Orthorhombic GaIn2B2P4N from first principles

This crystal was modelled from GaAl2B2N5 (Imm2; itself made from AlN by substitution) by replacing 80% of the N by P in an ordered pattern, then replacing Al by In.

How was it computed?
VASP relaxed the cell in r2SCAN, with PBE PAW potentials (B, N, P, Ga_d, In_d), a 520 eV cutoff, Gaussian smearing of 0.1 eV. A copy was also relaxed with PBEsol (VASP) and the machine-learned potential PET-MAD-S 1.6.

Computing times, on virtual CPUs of a shared Intel Xeon server
Method | k-points | One run
r2SCAN (VASP) | 8×8×8 | 3.3 min on 4 CPUs
PBEsol (VASP) | 8×8×8 | 3.5 min on 2 CPUs
LAK (VASP) | 8×8×8 | 12 min on 2 CPUs
mTASK (VASP) | 8×8×8 | 35 min on 2 CPUs
PET-MAD-S 1.6 | n/a | under 1 s on 1 CPU
One run is the wall time to compute the 10-atom cell from scratch, at fixed geometry with those k-points, plus any analysis of its bands, orbitals and charges, which differs between methods.

The formation energy's elemental references include orthorhombic P. The density of states is a broadened average over interpolated bands, and can be 20% or more from the value at the Fermi level itself.

Where are the atoms?
The crystal is orthorhombic (Imm2). Its primitive cell in extended XYZ format, in Å:
10
Lattice="-3.5428 0 0 0 0 -5.1039 1.7714 -9.0239 -2.552" pbc="T T T"
B 0 -1.295 -4.995
B -1.771 -7.729 -2.443
P 0 -3.082 -4.043
P -1.771 -1.524 -1.026
P 0 -7.5 -3.578
P -1.771 -5.942 -6.595
N 0 0 -4.109
In -1.771 -3.602 -2.394
In 0 -5.422 -4.946
Ga -1.771 0 -2.875

What is known of its stability?
At 0 K, PET-MAD-S 1.6 finds no imaginary vibration in a supercell of 80 atoms.

What does the calculation predict?
Method | Formation energy (eV/atom) | Volume per atom (Å³) | Bulk modulus (GPa) | Density of states at E_F (states/eV per atom)
r2SCAN | −0.119 | 16.32 | n/a | 0.05
PBEsol | −0.076 | 16.00 | n/a | 0.09
PET-MAD-S 1.6 | −0.123 | 16.18 | 103 | n/a

It has no band gap in r2SCAN.